Relaxed structures: Ge

Biaxial strain was applied to pure Ge in the (10-10) plane. Positive strain is tensile. The atoms and the rest of the lattice relaxed, so that the only stress is the imposed one.

Ge (P63/mmc), +1.2% biaxial strain in the (10-10) plane, relaxed in PBEsol:
{"group": "Cmcm", "cell": {"a": 4.046, "b": 6.892, "c": 6.675}, "sites": [["Ge", "8f", 0, 0.3325, 0.0634]]}

Ge (P63/mmc), +2.4% biaxial strain in the (10-10) plane, relaxed in PBEsol:
{"group": "Cmcm", "cell": {"a": 4.094, "b": 6.86, "c": 6.755}, "sites": [["Ge", "8f", 0, 0.3317, 0.0637]]}

Ge (P63/mmc), +3.6% biaxial strain in the (10-10) plane, relaxed in PBEsol:
{"group": "Cmcm", "cell": {"a": 4.142, "b": 6.824, "c": 6.834}, "sites": [["Ge", "8f", 0, 0.3307, 0.064]]}

Ge (P63/mmc), +3.6% biaxial strain in the (10-10) plane, other dimensions held, relaxed in PBEsol:
{"group": "Cmcm", "cell": {"a": 4.142, "b": 6.925, "c": 6.834}, "sites": [["Ge", "8f", 0, 0.3317, 0.0636]]}
